Computed properties of RuCo2NiSi4 (R-3m)

The starting structure is that of IrCoAl2 (Fm-3m), with Al replaced by Si and Ir replaced by equal parts of Ru and Ni in one ordered arrangement.

VASP relaxed the cell in PBE, with PBE PAW potentials (Si, Co, Ni, Ru_pv), a 450 eV cutoff, Gaussian smearing of 0.1 eV. A copy was also relaxed with the machine-learned potential MACE-MPA-0.

Computing times, on virtual CPUs of a shared server
Method | k-points | One run
PBE (VASP) | 12×12×12 | 3.3 min on 2 CPUs
MACE-MPA-0 | n/a | under 1 s on 1 CPU
One run is the wall time to compute the 8-atom cell from scratch, at fixed geometry with those k-points, plus any analysis of its bands, orbitals and charges, which differs between methods.

A machine-learned potential finds that this structure, once disturbed, distorts and gains at least 12 meV per atom. The properties listed below are for a state with no moment on Co or Ni. The density of states is a broadened average over interpolated bands, and can be 20% or more from the value at the Fermi level itself.

Property | Method and value
Formation energy (eV/atom) | PBE gives −0.406, MACE-MPA-0 gives −0.399
Volume per atom (Å³) | PBE gives 11.43, MACE-MPA-0 gives 11.26
Bulk modulus (GPa) | MACE-MPA-0 gives 236
Density of states at E_F (states/eV per atom) | PBE gives 0.39

It has no band gap in PBE, and the states at the Fermi level are mainly Co d and Ru d. The tight-binding model GFN1-xTB has no result, as it relaxes the parent to another structure.

At 0 K, MACE-MPA-0 finds no imaginary vibration in a supercell of 64 atoms.

The crystal is trigonal (R-3m). Its primitive cell in JSON:
{"lattice_angstrom": [[2.0026, 0.0, -3.4686], [4.0052, 0.0, 0.0], [0.0, -6.5825, 2.3124]], "species": ["Si", "Si", "Si", "Si", "Co", "Co", "Ni", "Ru"], "fractional": [[0.7437, 0.6282, 0.1155], [0.2563, 0.3718, 0.8845], [0.7579, 0.1211, 0.6368], [0.2421, 0.8789, 0.3632], [0.5024, 0.2488, 0.2535], [0.4976, 0.7512, 0.7465], [0.0, 0.0, 0.0], [0.0, 0.5, 0.5]]}